Tetragonal Ag12AlSn3 from first principles

The starting structure is a calculated one from the Alexandria database (agm005888334).

r2SCAN: meta-GGA DFT (our DFT code), gave the structure
PBEsol: plane-wave DFT (our DFT code), relaxed for itself
PET-OMAD-S: machine-learned potential, relaxed for itself

Computing times, on virtual CPUs of a shared Intel Xeon server
Method | k-points | One run
r2SCAN (our DFT code) | 8×8×2 | 2.3 min on 2 CPUs
r2SCAN (VASP) | 8×8×2 | not given
PBEsol (our DFT code) | 8×8×2 | 1.9 min on 1 CPU
r2SCAN+SOC (our DFT code) | 8×8×2 | 4.8 min on 6 CPUs
v2-sregTM (VASP) | 8×8×2 | not given
HISS+SOC (our DFT code) | 8×8×2 | 9.3 min on 16 CPUs
HSE06 (our DFT code) | 8×8×2 | 86 s on 12 CPUs
PET-OMAD-S | n/a | under 1 s on 1 CPU
One run is the wall time to compute the 16-atom cell from scratch, at fixed geometry with those k-points, plus any analysis of its bands, orbitals and charges, which differs between methods.

The density of states is a broadened average over interpolated bands, and can be 20% or more from the value at the Fermi level itself.

The crystal is tetragonal, P4/mmm (No. 123), with a = 4.181 Å, c = 16.729 Å. Its sites are Al 1c (1/2, 1/2, 0); Ag 1a (0, 0, 0), 1b (0, 0, 1/2), 2g (0, 0, 0.2444), 4i (0, 1/2, 0.1157), 4i (0, 1/2, 0.3720); Sn 1d (1/2, 1/2, 1/2), 2h (1/2, 1/2, 0.2441).

At 0 K, PBEsol finds no imaginary vibration at the zone centre. In r2SCAN it is unstable against its elements.

Property | Method and value
Formation energy (eV/atom) | r2SCAN gives 0.026, PBEsol gives −0.044, PET-OMAD-S gives −0.043
Bulk modulus (GPa) | PBEsol gives 104, PET-OMAD-S gives 105
Density of states within 0.4 eV of E_F (states/eV per atom) | r2SCAN gives 0.26, PBEsol gives 0.27

With 11×11×3 k-points in place of 8×8×2, r2SCAN gives a density of states within 0.4 eV of E_F of 0.29 states/eV per atom.